Relaxed structures: Hf2Nb3WN6

The amount of Ta in Hf2Nb3WN6 was varied, by putting it in place of one Nb atom (site 1 of 3) in cells of 48 and 24 atoms. In each cell the atoms and the lattice relaxed.

Ta substituting for Nb (site 1 of 3) in Hf2Nb3WN6 (P3m1), 8.33% Ta, relaxed in PBE:
{"group": "P3m1", "cell": {"a": 6.02, "c": 16.773}, "sites": [["Hf", "1c", "2/3", "1/3", 0.2501], ["Hf", "1c", "2/3", "1/3", 0.9181], ["Hf", "3d", 0.1668, 0.3335, 0.2508], ["Hf", "3d", 0.1668, 0.3336, 0.9175], ["N", "1b", "1/3", "2/3", 0.003], ["N", "1b", "1/3", "2/3", 0.1651], ["N", "1b", "1/3", "2/3", 0.3371], ["N", "1b", "1/3", "2/3", 0.5012], ["N", "1b", "1/3", "2/3", 0.6683], ["N", "1b", "1/3", "2/3", 0.8244], ["N", "3d", 0.331, 0.1655, 0.0034], ["N", "3d", 0.3311, 0.1655, 0.1647], ["N", "3d", 0.3333, 0.1667, 0.5012], ["N", "3d", 0.3333, 0.1667, 0.6683], ["N", "3d", 0.3336, 0.1668, 0.337], ["N", "3d", 0.3336, 0.1668, 0.8244], ["Nb", "1a", 0, 0, 0.4173], ["Nb", "1c", "2/3", "1/3", 0.5823], ["Nb", "3d", 0.0013, 0.5006, 0.0842], ["Nb", "3d", 0.1667, 0.3333, 0.5823], ["Nb", "3d", 0.5, 0.0001, 0.4173], ["Ta", "1a", 0, 0, 0.0841], ["W", "1a", 0, 0, 0.7489], ["W", "3d", 0, 0.5, 0.7489]]}

Ta substituting for Nb (site 1 of 3) in Hf2Nb3WN6 (P3m1), 16.7% Ta, relaxed in PBE:
24
Lattice="3.0096 0 0 -1.5048 2.6064 0 0 0 33.552" pbc="T T T"
N 0 0 0.063
Ta 0 1.738 1.414
N 0 0 2.76
Hf 1.505 0.869 4.21
N 0 0 5.656
Nb 0 1.738 7.004
N 0 0 8.41
Nb 1.505 0.869 9.772
N 0 0 11.211
W 0 1.738 12.565
N 0 0 13.835
Hf 1.505 0.869 15.396
N 0 0 16.828
Nb 0 1.738 18.188
N 0 0 19.542
Hf 1.505 0.869 20.979
N 0 0 22.428
Nb 0 1.738 23.775
N 0 0 25.181
Nb 1.505 0.869 26.543
N 0 0 27.982
W 0 1.738 29.336
N 0 0 30.606
Hf 1.505 0.869 32.164
